Relaxed structures: PtCu4

Films of PtCu4 with (10-11) faces were cut to different thicknesses. Each has the bulk's composition, and bare surfaces. Indices refer to the conventional cell of the ordered crystal (R-3m). On the cubic axes of the simpler crystal in which Cu and Pt aren't told apart, (10-11) is of the type {733}. The in-plane lattice was held at the bulk's, and all atoms relaxed.

PtCu4 (R-3m), relaxed in PBEsol (Quantum ESPRESSO):
{"group": "R-3m", "cell": {"a": 2.624, "c": 30.873}, "sites": [["Cu", "6c", 0, 0, 0.1989], ["Cu", "6c", 0, 0, 0.4037], ["Pt", "3a", 0, 0, 0]]}

The (10-11) surface of PtCu4 (R-3m), 4.5 Å film, relaxed in PBEsol (Quantum ESPRESSO):
10
Lattice="10.4043 -0.0118 0 -0.3281 2.6041 0 0 0 17.0921" pbc="T T F"
Cu 2.191 0.276 6.714
Cu 6.018 2.081 7.16
Pt -0.017 1.321 7.371
Cu 4.264 0.537 7.875
Cu 8.184 2.354 8.231
Cu 2.216 1.602 8.861
Cu 6.464 0.815 9.217
Pt 0.34 0.043 9.721
Cu 4.382 1.875 9.932
Cu 8.536 1.076 10.378

The (10-11) surface of PtCu4 (R-3m), 6.8 Å film, relaxed in PBEsol (Quantum ESPRESSO):
15
Lattice="10.4043 -0.0118 0 -0.3281 2.6041 0 0 0 19.3563" pbc="T T F"
Cu 2.216 0.279 6.707
Cu 6.028 2.082 7.195
Pt -0.027 1.319 7.322
Cu 4.294 0.541 7.943
Cu 8.189 2.354 8.268
Cu 2.226 1.603 8.813
Cu 6.44 0.811 9.243
Pt 0.325 0.041 9.678
Cu 4.286 1.863 10.113
Cu 8.501 1.071 10.543
Cu 2.538 0.32 11.088
Cu 6.432 2.133 11.413
Pt 0.349 1.367 12.034
Cu 4.699 0.592 12.162
Cu 8.511 2.395 12.649

The (10-11) surface of PtCu4 (R-3m), 9.1 Å film, relaxed in PBEsol (Quantum ESPRESSO):
20
Lattice="10.4043 -0.0118 0 -0.3281 2.6041 0 0 0 21.6206" pbc="T T F"
Cu 2.21 0.278 6.733
Cu 6.019 2.081 7.224
Pt -0.047 1.317 7.305
Cu 4.295 0.541 7.981
Cu 8.172 2.352 8.282
Cu 2.232 1.604 8.823
Cu 6.44 0.811 9.284
Pt 0.302 0.038 9.645
Cu 4.313 1.866 10.168
Cu 8.495 1.07 10.587
Cu 2.558 0.322 11.034
Cu 6.412 2.131 11.452
Pt 0.347 1.366 11.976
Cu 4.613 0.581 12.337
Cu 8.493 2.393 12.798
Cu 2.553 1.644 13.339
Cu 6.758 0.851 13.639
Pt 0.696 0.088 14.316
Cu 4.706 1.916 14.396
Cu 8.843 1.114 14.887
